Computed properties of Co2Ni2Cu (P-3m1)

The starting structure is a calculated one from the Alexandria database (agm003386842).

How was it computed?
Structure relaxed by PBEsol in our DFT code. Also run on that structure: the hybrid HSE06 (our DFT code) and r2SCAN (VASP). Relaxed separately: the machine-learned potential PET-OMat-S.

Computing times, on virtual CPUs of a shared AMD EPYC server
Method | k-points | One run
PBEsol (our DFT code) | 18×18×4 | 53 s on 1 CPU
r2SCAN (VASP) | 18×18×4 | not given
HSE06 (our DFT code) | 17×17×4 | 42 s on 16 CPUs
PET-OMat-S | n/a | under 1 s on 1 CPU
PBEsol+DMFT (w2dynamics) | 16×16×4 | not given
One run is the wall time to compute the 5-atom cell from scratch, at fixed geometry with those k-points, plus any analysis of its bands, orbitals and charges, which differs between methods. DMFT's k-points and times are for primitive cells, which can have fewer atoms, and one run covers its bands and all the iterations of its loop.

HSE06 tends to make a metal's bands too wide and its moments too large, so a GGA is often nearer to measurement. The density of states is a broadened average over interpolated bands, and can be 20% or more from the value at the Fermi level itself. The spins were started parallel, and another order may lie lower.

Where are the atoms?
The crystal is trigonal (P-3m1). Its primitive cell in extended XYZ format, in Å:
5
Lattice="2.4638 0 0 -1.2319 2.1337 0 0 0 10.0297" pbc="T T T"
Co 0 1.422 4.045
Co 1.232 0.711 5.985
Ni 0 1.422 7.971
Ni 1.232 0.711 2.059
Cu 0 0 0

What does the calculation predict?
Property | Method and value
Formation energy (eV/atom) | PBEsol gives 0.002, PET-OMat-S gives 0.004
Spin moment per atom (μB) | PBEsol gives 0.86, HSE06 gives 1.10, r2SCAN gives 0.97
Volume per atom (Å³) | PBEsol gives 10.55, PET-OMat-S gives 10.96
Bulk modulus (GPa) | PBEsol gives 221, PET-OMat-S gives 173
Density of states at E_F (states/eV per atom) | PBEsol gives 0.89, HSE06 gives 0.38, r2SCAN gives 0.69
Shear modulus (GPa) | PBEsol gives 101, PET-OMat-S gives 86
Debye temperature from elasticity (K) | PBEsol gives 497, PET-OMat-S gives 461
Highest phonon at Γ (cm⁻¹) | PBEsol gives 316, PET-OMat-S gives 288

It has no band gap in PBEsol, and the states at the Fermi level are mainly Ni d and Co d. It has none in HSE06 either. Dynamical mean-field theory (PBEsol+DMFT in w2dynamics; U = 7.3 eV and J = 0.88 eV on Co d; U = 8.5 eV and J = 0.93 eV on Ni d) describes the paramagnet at 600 K. Such results depend on U and J. The paramagnet is a Fermi liquid. It has a mass enhancement of 2.1 and unscreened d moments of up to 0.8 μB.

What is known of its stability?
At 0 K, PBEsol finds no imaginary vibration at the zone centre.